Computed properties of AlIn3Ga2P2Sb4 (C2)

This crystal was derived from In2GaPSb2 (I-4m2; itself made from InSb by substitution) by replacing 25% of the In by Al in an ordered pattern.

How was it computed?
Our DFT code relaxed the cell in r2SCAN, with our DFT code's soft PAW datasets, plane waves to 500 eV, Gaussian smearing of 0.02 eV. That geometry also served for the hybrid PBE0 (VASP). A copy was also relaxed with PBEsol (our DFT code).

Computing times, on virtual CPUs of a shared Intel Xeon (Granite Rapids) server
Method | k-points | One run
r2SCAN (our DFT code) | 4×4×4 | 2.6 min on 2 CPUs
PBEsol (our DFT code) | 4×4×4 | 3.2 min on 1 CPU
r2SCAN+rVV10 (VASP) | 4×4×4 | not given
PBE0 (VASP) | 2×2×2 | not given
One run is the wall time to compute the 12-atom cell from scratch, at fixed geometry with those k-points, plus any analysis of its bands, orbitals and charges, which differs between methods.

The formation energy's elemental references include orthorhombic P.

Where are the atoms?
The crystal is monoclinic (C2). Its primitive cell in POSCAR format:
AlIn3Ga2P2Sb4
1.0
0 4.3402 4.3215
0 -4.3404 4.3216
9.1953 2.1702 -2.1608
P Ga Al In Sb
2 2 1 3 4
Direct
0.7379 0.494 0.5086
0.2621 0.0147 0.5086
0 0.497 0.9939
0.5 0.9992 0.9985
0.5 0.3236 0.6472
0 0.8278 0.6556
0 0.1775 0.3551
0.5 0.6752 0.3503
0.7551 0.8308 0.1612
0.2449 0.3304 0.1612
0.7369 0.176 0.8299
0.2631 0.6538 0.8299

What does the calculation predict?
Property | r2SCAN | PBE0 | PBEsol
Band gap (eV) | 0.27 | 1.28 | 0.00
Formation energy (eV/atom) | −0.273 | n/a | −0.130
Volume per atom (Å³) | 28.75 | n/a | 28.39
Bulk modulus (GPa) | n/a | n/a | 54

The r2SCAN gap is so narrow that the bands may be crossed or inverted.

What is known of its stability?
At 0 K, r2SCAN finds no imaginary vibration at the zone centre.